Relaxed structures: HfTiS4

One point defect at a time was put into HfTiS4: Ti-on-Hf antisite; Hf interstitial. The perfect cell has 24 atoms. Its lattice was held, and the atoms relaxed.

A neutral Ti-on-Hf antisite in HfTiS4 (P-3m1), 24-atom cell, relaxed in PBE+D3(BJ) (VASP):
{"group": "P-3m1", "cell": {"a": 6.986, "c": 11.273}, "sites": [["Hf", "3e", 0, 0.5, 0], ["S", "2d", "1/3", "2/3", 0.3778], ["S", "2d", "1/3", "2/3", 0.867], ["S", "6i", 0.1614, 0.3229, 0.1296], ["S", "6i", 0.1666, 0.3332, 0.6218], ["Ti", "1a", 0, 0, 0], ["Ti", "1b", 0, 0, 0.5], ["Ti", "3f", 0, 0.5, 0.5]]}

A neutral Hf interstitial in HfTiS4 (P-3m1), 24-atom cell, spin-polarized, relaxed in PBE+D3(BJ) (VASP):
{"group": "P3m1", "cell": {"a": 6.986, "c": 11.273}, "sites": [["Hf", "1a", 0, 0, 0.2608], ["Hf", "1a", 0, 0, 0.986], ["Hf", "3d", 0.5032, 0.0065, 0.9897], ["S", "1b", "1/3", "2/3", 0.3816], ["S", "1b", "1/3", "2/3", 0.863], ["S", "1c", "2/3", "1/3", 0.1276], ["S", "1c", "2/3", "1/3", 0.6218], ["S", "3d", 0.1678, 0.3356, 0.6325], ["S", "3d", 0.1696, 0.3392, 0.1276], ["S", "3d", 0.3344, 0.1672, 0.8566], ["S", "3d", 0.3403, 0.1702, 0.3832], ["Ti", "1a", 0, 0, 0.5121], ["Ti", "3d", 0.0136, 0.5068, 0.5112]]}
